Orthorhombic HfSi2C3 from first principles

HfSi2C3 was modelled from SiC (P63mc) by replacing 33.3% of the Si by Sn in an ordered pattern, then replacing Sn by Hf.

VASP relaxed the cell in PBEsol, with PBE PAW potentials (C, Si, Hf_pv), a 520 eV cutoff, Gaussian smearing of 0.02 eV. That geometry also served for G0W0@PBE (VASP). A copy was also relaxed with the machine-learned potential PET-OMAD-S.

Computing times, on virtual CPUs of a shared server
Method | k-points | One run
PBEsol (VASP) | 5×5×5 | not given
PBE0@PBE (GPAW) | 3×3×3 | 1.7 min on 2 CPUs
G0W0@PBE (VASP) | 2×2×2 | not given
PET-OMAD-S | n/a | under 1 s on 1 CPU
One run is the wall time to compute the 12-atom cell from scratch, at fixed geometry with those k-points, plus any analysis of its bands, orbitals and charges, which differs between methods.

The G0W0@PBE gap is rough, as its k-mesh is coarse. The formation energy's elemental references include diamond-cubic C.

The crystal is orthorhombic (Cmc21). Its primitive cell in extended XYZ format, in Å:
12
Lattice="0 0 4.9594 0.0025 5.7271 0 -4.9561 2.8614 0" pbc="T T T"
C -0.159 2.001 4.579
C -1.419 4.89 4.327
C -3.288 7.376 4.327
C -3.144 3.725 2.1
C -0.012 4.077 1.847
C -1.881 6.563 1.847
Hf -0.079 1.955 2.292
Hf -3.224 3.771 4.771
Si -1.605 4.821 2.467
Si -3.322 7.571 2.467
Si -4.934 6.743 4.946
Si -1.695 6.631 4.946

At 0 K, PBEsol finds no imaginary vibration at the zone centre.

Property | PBEsol | G0W0@PBE | PET-OMAD-S
Band gap (eV) | 0.04 | 0.52 | n/a
Formation energy (eV/atom) | −0.200 | n/a | −0.180
Volume per atom (Å³) | 11.73 | n/a | 11.78
Bulk modulus (GPa) | 198 | n/a | 192
Shear modulus (GPa) | 90 | n/a | 89
Debye temperature from elasticity (K) | 548 | n/a | 547

The PBEsol gap is so narrow that the bands may be crossed or inverted. The hybrid PBE0@PBE in the program GPAW disagrees on the band gap, giving 1.44 eV.